Relaxed structures: MgSn3O4

In a sheet of MgSn3O4, a fraction x of the Sn atoms was replaced by Ge. Every composition used one cell of 8 atoms with 3 of these sites, and the atoms and the in-plane lattice relaxed.

A sheet of MgSn3O4, relaxed in r2SCAN (VASP):
8
Lattice="5.4003 0 0 0 5.4003 0 0 0 15.2742" pbc="T T F"
Sn 0 0 6.504
Mg 2.7 2.7 7.164
O 1.342 1.342 7.629
O 4.059 1.342 7.629
O 1.342 4.059 7.629
O 4.059 4.059 7.629
Sn 2.7 0 8.785
Sn 0 2.7 8.785

A sheet of MgSn3O4, relaxed in PBEsol (GPAW):
8
Lattice="5.4082 0 0 0 5.4082 0 0 0 15.2742" pbc="T T F"
Sn 0 0 6.513
Mg 2.704 2.704 7.158
O 1.341 1.341 7.631
O 4.067 1.341 7.631
O 1.341 4.067 7.631
O 4.067 4.067 7.631
Sn 2.704 0 8.78
Sn 0 2.704 8.78

A sheet of MgSn3O4, relaxed in LDA (VASP):
8
Lattice="5.3534 0 0 0 5.3534 0 0 0 15.2742" pbc="T T F"
Sn 0 0 6.511
Mg 2.677 2.677 7.157
O 1.33 1.33 7.631
O 4.023 1.33 7.631
O 1.33 4.023 7.631
O 4.023 4.023 7.631
Sn 2.677 0 8.781
Sn 0 2.677 8.781

A sheet of MgSn3O4, relaxed in SCAN (VASP):
8
Lattice="5.3783 0 0 0 5.3783 0 0 0 15.2742" pbc="T T F"
Sn 0 0 6.509
Mg 2.689 2.689 7.16
O 1.335 1.335 7.63
O 4.043 1.335 7.63
O 1.335 4.043 7.63
O 4.043 4.043 7.63
Sn 2.689 0 8.783
Sn 0 2.689 8.783

A sheet of MgSn2GeO4, unstable to distortion according to a learned potential, relaxed in r2SCAN (VASP):
8
Lattice="5.3061 0 0 0 5.3061 0 0 0 15.2525" pbc="T T F"
Ge 0 0 6.64
Mg 2.653 2.653 7.076
O 1.296 1.296 7.589
O 4.01 1.296 7.589
O 1.296 4.01 7.589
O 4.01 4.01 7.589
Sn 2.653 0 8.769
Sn 0 2.653 8.769

A sheet of MgSn2GeO4, unstable to distortion according to a learned potential, relaxed in PBEsol (GPAW):
8
Lattice="5.3194 0 0 0 5.3194 0 0 0 15.2525" pbc="T T F"
Ge 0 0 6.642
Mg 2.66 2.66 7.076
O 1.299 1.299 7.591
O 4.021 1.299 7.591
O 1.299 4.021 7.591
O 4.021 4.021 7.591
Sn 2.66 0 8.764
Sn 0 2.66 8.764

A sheet of MgSn2GeO4, unstable to distortion according to a learned potential, relaxed in LDA (VASP):
8
Lattice="5.2704 0 0 0 5.2704 0 0 0 15.2525" pbc="T T F"
Ge 0 0 6.638
Mg 2.635 2.635 7.078
O 1.29 1.29 7.591
O 3.98 1.29 7.591
O 1.29 3.98 7.591
O 3.98 3.98 7.591
Sn 2.635 0 8.764
Sn 0 2.635 8.764

A sheet of MgSn2GeO4, unstable to distortion according to a learned potential, relaxed in SCAN (VASP):
8
Lattice="5.2924 0 0 0 5.2924 0 0 0 15.2525" pbc="T T F"
Ge 0 0 6.638
Mg 2.646 2.646 7.077
O 1.294 1.294 7.591
O 3.999 1.294 7.591
O 1.294 3.999 7.591
O 3.999 3.999 7.591
Sn 2.646 0 8.766
Sn 0 2.646 8.766

A sheet of MgSnGe2O4, unstable to distortion according to a learned potential, relaxed in r2SCAN (VASP):
8
Lattice="5.2165 0 0 0 5.2351 0 0 0 15.2049" pbc="T T F"
Ge 0 0 6.625
Mg 2.608 2.618 7.057
O 1.293 1.254 7.588
O 3.923 1.254 7.588
O 1.293 3.981 7.588
O 3.923 3.981 7.588
Ge 2.608 0 8.568
Sn 0 2.618 8.806

A sheet of MgSnGe2O4, unstable to distortion according to a learned potential, relaxed in PBEsol (GPAW):
8
Lattice="5.2403 0 0 0 5.2586 0 0 0 15.2049" pbc="T T F"
Ge 0 0 6.626
Mg 2.62 2.629 7.057
O 1.298 1.262 7.59
O 3.942 1.262 7.59
O 1.298 3.997 7.59
O 3.942 3.997 7.59
Ge 2.62 0 8.573
Sn 0 2.629 8.792

A sheet of MgSnGe2O4, unstable to distortion according to a learned potential, relaxed in SCAN (VASP):
8
Lattice="5.2107 0 0 0 5.2254 0 0 0 15.2049" pbc="T T F"
Ge 0 0 6.621
Mg 2.605 2.613 7.059
O 1.291 1.255 7.588
O 3.92 1.255 7.588
O 1.291 3.97 7.588
O 3.92 3.97 7.588
Ge 2.605 0 8.576
Sn 0 2.613 8.797

A sheet of MgGe3O4, unstable to distortion according to a learned potential, relaxed in r2SCAN (VASP):
8
Lattice="5.1614 0 0 0 5.1614 0 0 0 15.1573" pbc="T T F"
Ge 0 0 6.611
Mg 2.581 2.581 7.043
O 1.256 1.256 7.586
O 3.905 1.256 7.586
O 1.256 3.905 7.586
O 3.905 3.905 7.586
Ge 2.581 0 8.603
Ge 0 2.581 8.603

A sheet of MgGe3O4, unstable to distortion according to a learned potential, relaxed in PBEsol (GPAW):
8
Lattice="5.1958 0 0 0 5.1958 0 0 0 15.1573" pbc="T T F"
Ge 0 0 6.614
Mg 2.598 2.598 7.045
O 1.265 1.265 7.588
O 3.93 1.265 7.588
O 1.265 3.93 7.588
O 3.93 3.93 7.588
Ge 2.598 0 8.596
Ge 0 2.598 8.596

A sheet of MgGe3O4, unstable to distortion according to a learned potential, relaxed in LDA (VASP):
8
Lattice="5.1508 0 0 0 5.1508 0 0 0 15.1573" pbc="T T F"
Ge 0 0 6.608
Mg 2.575 2.575 7.049
O 1.257 1.257 7.587
O 3.894 1.257 7.587
O 1.257 3.894 7.587
O 3.894 3.894 7.587
Ge 2.575 0 8.599
Ge 0 2.575 8.599

A sheet of MgGe3O4, unstable to distortion according to a learned potential, relaxed in SCAN (VASP):
8
Lattice="5.1608 0 0 0 5.1608 0 0 0 15.1573" pbc="T T F"
Ge 0 0 6.607
Mg 2.58 2.58 7.048
O 1.257 1.257 7.586
O 3.904 1.257 7.586
O 1.257 3.904 7.586
O 3.904 3.904 7.586
Ge 2.58 0 8.603
Ge 0 2.58 8.603
